Orthorhombic Sn2GeSi from first principles

The starting structure is that of Si (Fd-3m), with 1/2 of the Si replaced by Sn and 1/4 of the Si replaced by Ge in one ordered arrangement.

We optimised the atoms and lattice with plane-wave r2SCAN in our DFT code, keeping the symmetry. For comparison we relaxed it with PBEsol (our DFT code) and the machine-learned potential PET-OMat-S.

Computing times, on virtual CPUs of a shared Intel Xeon server
Method | k-points | One run
r2SCAN (our DFT code) | 9×5×5 | 2.1 min on 4 CPUs
r2SCAN (VASP) | 9×5×5 | not given
PBEsol (our DFT code) | 9×5×5 | 89 s on 2 CPUs
r2SCAN (our DFT code, second run) | 9×5×5 | 85 s on 2 CPUs
HSE06 (our DFT code) | 9×5×5 | 9.1 min on 8 CPUs
PET-OMat-S | n/a | under 1 s on 1 CPU
One run is the wall time to compute the 8-atom cell from scratch, at fixed geometry with those k-points, plus any analysis of its bands, orbitals and charges, which differs between methods.

The density of states is a broadened average over interpolated bands, and can be 20% or more from the value at the Fermi level itself.

Property | r2SCAN | PBEsol | PET-OMat-S
Formation energy (eV/atom) | 0.145 | 0.130 | 0.143
Volume per atom (Å³) | 28.03 | 27.76 | 28.95
Bulk modulus (GPa) | n/a | n/a | 46
Density of states at E_F (states/eV per atom) | 0.06 | 0.11 | n/a
Highest phonon at Γ (cm⁻¹) | n/a | 357 | 341

It has no band gap in r2SCAN. It has none in HSE06 either.

At 0 K, PBEsol finds no imaginary vibration at the zone centre. In r2SCAN it is unstable against its elements.

The crystal is orthorhombic (Ama2). Its primitive cell in extended XYZ format, in Å:
8
Lattice="4.2743 0 0 0 6.0815 4.3129 0 -6.0815 4.3129" pbc="T T T"
Si 3.206 -0.68 6.92
Si 1.069 0.68 6.92
Ge 1.069 2.199 4.971
Ge 3.206 -2.199 4.971
Sn 3.206 3.761 4.749
Sn 3.206 -0.84 2.768
Sn 1.069 0.84 2.768
Sn 1.069 -3.761 4.749